Relaxed structures: TlCuZrSe3

One point defect at a time was put into TlCuZrSe3: Se vacancy (4-fold site); Zr-on-Tl antisite; Zr interstitial. The perfect cell has 36 atoms. Its lattice was held, and the atoms relaxed.

TlCuZrSe3 (Cmcm), relaxed in r2SCAN:
{"group": "Cmcm", "cell": {"a": 3.873, "b": 14.687, "c": 10.182}, "sites": [["Cu", "4c", 0, 0.4647, 0.25], ["Se", "4c", 0, 0.0662, 0.25], ["Se", "8f", 0, 0.3751, 0.0522], ["Tl", "4c", 0, 0.2508, 0.75], ["Zr", "4a", 0, 0, 0]]}

TlCuZrSe3 (Cmcm), relaxed in PBEsol:
{"group": "Cmcm", "cell": {"a": 3.802, "b": 14.382, "c": 10.001}, "sites": [["Cu", "4c", 0, 0.4653, 0.25], ["Se", "4c", 0, 0.0697, 0.25], ["Se", "8f", 0, 0.3715, 0.0518], ["Tl", "4c", 0, 0.2479, 0.75], ["Zr", "4a", 0, 0, 0]]}

A neutral Se vacancy (4-fold site) in TlCuZrSe3 (Cmcm), 36-atom cell, relaxed in r2SCAN:
{"group": "Amm2", "cell": {"a": 10.182, "b": 11.619, "c": 14.687}, "sites": [["Cu", "2a", 0, 0, 0.8041], ["Cu", "2b", 0.5, 0, 0.8702], ["Cu", "4d", 0, 0.104, 0.301], ["Cu", "4e", 0.5, 0.1614, 0.3692], ["Se", "2b", 0.5, 0, 0.2613], ["Se", "4c", 0.1962, 0, 0.7117], ["Se", "4c", 0.302, 0, 0.9604], ["Se", "4d", 0, 0.1761, 0.8984], ["Se", "4e", 0.5, 0.1683, 0.7701], ["Se", "8f", 0.1898, 0.1701, 0.2105], ["Se", "8f", 0.2986, 0.1612, 0.4572], ["Tl", "2a", 0, 0, 0.0723], ["Tl", "2b", 0.5, 0, 0.5861], ["Tl", "4d", 0, 0.161, 0.5742], ["Tl", "4e", 0.5, 0.1703, 0.0841], ["Zr", "4c", 0.2539, 0, 0.3275], ["Zr", "8f", 0.2489, 0.1666, 0.8348]]}

A neutral Se vacancy (4-fold site) in TlCuZrSe3 (Cmcm), 36-atom cell, relaxed in PBEsol:
{"group": "Amm2", "cell": {"a": 10.001, "b": 11.405, "c": 14.382}, "sites": [["Cu", "2a", 0, 0, 0.8044], ["Cu", "2b", 0.5, 0, 0.8684], ["Cu", "4d", 0, 0.1086, 0.3067], ["Cu", "4e", 0.5, 0.1626, 0.369], ["Se", "2b", 0.5, 0, 0.2594], ["Se", "4c", 0.1961, 0, 0.7076], ["Se", "4c", 0.3015, 0, 0.9628], ["Se", "4d", 0, 0.1788, 0.9001], ["Se", "4e", 0.5, 0.1687, 0.7655], ["Se", "8f", 0.1891, 0.1686, 0.2076], ["Se", "8f", 0.2987, 0.1622, 0.4614], ["Tl", "2a", 0, 0, 0.0767], ["Tl", "2b", 0.5, 0, 0.5833], ["Tl", "4d", 0, 0.159, 0.5745], ["Tl", "4e", 0.5, 0.1689, 0.0811], ["Zr", "4c", 0.2547, 0, 0.3294], ["Zr", "8f", 0.2495, 0.1669, 0.8339]]}

A neutral Zr-on-Tl antisite in TlCuZrSe3 (Cmcm), 36-atom cell, relaxed in r2SCAN:
{"group": "Amm2", "cell": {"a": 10.182, "b": 11.619, "c": 14.687}, "sites": [["Cu", "2a", 0, 0, 0.1281], ["Cu", "2b", 0.5, 0, 0.1988], ["Cu", "4d", 0, 0.2041, 0.6303], ["Cu", "4e", 0.5, 0.1662, 0.6974], ["Se", "2a", 0, 0, 0.7169], ["Se", "2b", 0.5, 0, 0.5948], ["Se", "4c", 0.1976, 0, 0.0399], ["Se", "4c", 0.3048, 0, 0.2893], ["Se", "4d", 0, 0.1551, 0.2399], ["Se", "4e", 0.5, 0.1669, 0.0966], ["Se", "8f", 0.1892, 0.1686, 0.5349], ["Se", "8f", 0.304, 0.1672, 0.7892], ["Tl", "2b", 0.5, 0, 0.9131], ["Tl", "4d", 0, 0.1626, 0.9059], ["Tl", "4e", 0.5, 0.1702, 0.4124], ["Zr", "2a", 0, 0, 0.5354], ["Zr", "4c", 0.2526, 0, 0.6647], ["Zr", "8f", 0.2513, 0.1642, 0.1658]]}

A neutral Zr-on-Tl antisite in TlCuZrSe3 (Cmcm), 36-atom cell, relaxed in PBEsol:
{"group": "Amm2", "cell": {"a": 10.001, "b": 11.405, "c": 14.382}, "sites": [["Cu", "2a", 0, 0, 0.1285], ["Cu", "2b", 0.5, 0, 0.1994], ["Cu", "4d", 0, 0.2009, 0.6328], ["Cu", "4e", 0.5, 0.1652, 0.697], ["Se", "2a", 0, 0, 0.7164], ["Se", "2b", 0.5, 0, 0.5899], ["Se", "4c", 0.1982, 0, 0.0364], ["Se", "4c", 0.3042, 0, 0.2936], ["Se", "4d", 0, 0.1546, 0.2438], ["Se", "4e", 0.5, 0.1667, 0.0938], ["Se", "8f", 0.1904, 0.1696, 0.5318], ["Se", "8f", 0.3038, 0.1661, 0.793], ["Tl", "2b", 0.5, 0, 0.9119], ["Tl", "4d", 0, 0.1608, 0.9085], ["Tl", "4e", 0.5, 0.171, 0.4102], ["Zr", "2a", 0, 0, 0.5305], ["Zr", "4c", 0.2545, 0, 0.6641], ["Zr", "8f", 0.2513, 0.1642, 0.1659]]}

A neutral Zr interstitial in TlCuZrSe3 (Cmcm), 36-atom cell, relaxed in r2SCAN:
37
Lattice="-5.8094 -7.3437 0 5.8094 -7.3437 0 0 0 10.1823" pbc="T T T"
Zr 1.936 -7.354 0.056
Se -3.873 -5.464 0.516
Se 0.012 -5.48 0.536
Se 3.861 -5.48 0.536
Tl 1.936 -3.543 2.273
Tl 0.058 -10.985 2.535
Se -1.927 -8.308 2.527
Se 1.936 -8.301 2.536
Cu -3.873 -6.821 2.501
Cu 0 -6.838 2.532
Cu 3.873 -6.838 2.532
Tl -1.994 -3.642 2.535
Se -0.01 -0.964 2.527
Se -3.873 -5.547 4.54
Se -0.081 -5.462 4.542
Se 3.954 -5.462 4.542
Zr -1.881 -7.356 5.072
Zr 1.936 -7.413 5.11
Zr 5.754 -7.356 5.072
Se -0.027 -9.253 5.596
Se 3.9 -9.253 5.596
Se -3.873 -9.165 5.617
Zr 1.936 -4.491 5.855
Tl 1.936 -11.06 7.48
Se -0.014 -13.716 7.618
Cu -0.062 -7.936 7.597
Cu 3.935 -7.936 7.597
Se -1.923 -6.372 7.618
Se 1.936 -6.418 7.647
Cu -3.873 -7.833 7.651
Tl -1.743 -10.979 8.032
Tl -0.193 -3.635 8.032
Se -3.873 -9.169 9.655
Se -0.001 -9.182 9.654
Se 3.874 -9.182 9.654
Zr 0.02 -14.654 10.177
Zr -1.957 -7.31 10.177

A neutral Zr interstitial in TlCuZrSe3 (Cmcm), 36-atom cell, relaxed in PBEsol:
37
Lattice="-5.7026 -7.1911 0 5.7026 -7.1911 0 0 0 10.0014" pbc="T T T"
Zr 1.901 -7.209 0.046
Se -3.802 -5.294 0.501
Se 0.022 -5.329 0.527
Se 3.78 -5.329 0.527
Tl 1.901 -3.519 2.283
Tl 0.042 -10.795 2.467
Se -1.907 -8.19 2.486
Se 1.901 -8.22 2.495
Cu -3.802 -6.672 2.464
Cu 0.007 -6.735 2.476
Cu 3.795 -6.735 2.476
Tl -1.943 -3.604 2.467
Se 0.006 -0.999 2.486
Se -0.072 -5.323 4.444
Se 3.874 -5.323 4.444
Se -3.802 -5.344 4.459
Zr 1.901 -7.292 5.013
Zr -1.859 -7.179 4.977
Zr 5.661 -7.179 4.977
Se -0.034 -9.112 5.493
Se 3.835 -9.112 5.493
Se -3.802 -8.953 5.518
Zr 1.901 -4.352 5.765
Tl 1.901 -10.792 7.384
Se -0.034 -13.361 7.486
Cu -0.059 -7.774 7.475
Cu 3.86 -7.774 7.475
Cu -3.802 -7.618 7.533
Se 1.901 -6.26 7.525
Se -1.867 -6.17 7.486
Tl -1.715 -10.704 7.843
Tl -0.186 -3.513 7.843
Se -0.005 -9.058 9.504
Se 3.807 -9.058 9.504
Se -3.802 -9.022 9.483
Zr 0.021 -14.353 9.996
Zr -1.922 -7.162 9.996
